Crystal record: Sn3S2Se4 (P3m1)

The starting structure is that of SnSe2 (P-3m1), with 1/3 of the Se replaced by S in one ordered arrangement.

GPAW relaxed the cell in PBE+D3(BJ), with GPAW's PBE PAW data sets, plane waves to 550 eV, Gaussian smearing of 0.02 eV, D3(BJ) dispersion. A copy was also relaxed with the machine-learned potential SevenNet-l3i5+D3(BJ).

Computing times, on virtual CPUs of a shared server
Method | k-points | One run
PBE+D3(BJ) (GPAW) | 8×8×2 | 2.1 min on 2 CPUs
r2SCAN+rVV10 (VASP) | 8×8×2 | not given
SevenNet-l3i5+D3(BJ) | n/a | under 1 s on 1 CPU
One run is the wall time to compute the 9-atom cell from scratch, at fixed geometry with those k-points, plus any analysis of its bands, orbitals and charges, which differs between methods.

The formation energy's elemental references include the S8 molecule.

data_Sn3S2Se4
_symmetry_space_group_name_H-M 'P3m1'
_symmetry_Int_Tables_number 156
_cell_length_a 3.778
_cell_length_b 3.778
_cell_length_c 17.794
_cell_angle_alpha 90
_cell_angle_beta 90
_cell_angle_gamma 120
loop_
_atom_site_label
_atom_site_fract_x
_atom_site_fract_y
_atom_site_fract_z
S1 0 0 0.2454
S2 0 0 0.9165
Se1 0.6667 0.3333 0.0879
Se2 0 0 0.5789
Se3 0.6667 0.3333 0.4169
Se4 0.6667 0.3333 0.7598
Sn1 0.3333 0.6667 0.9981
Sn2 0.3333 0.6667 0.3269
Sn3 0.3333 0.6667 0.6696

Formation energy (eV/atom): PBE+D3(BJ) gives −0.424, SevenNet-l3i5+D3(BJ) gives −0.419
Bulk modulus (GPa): PBE+D3(BJ) gives 35, SevenNet-l3i5+D3(BJ) gives 30
Shear modulus (GPa): PBE+D3(BJ) gives 21, SevenNet-l3i5+D3(BJ) gives 16

At 0 K, SevenNet-l3i5+D3(BJ) finds no imaginary vibration in a supercell of 36 atoms.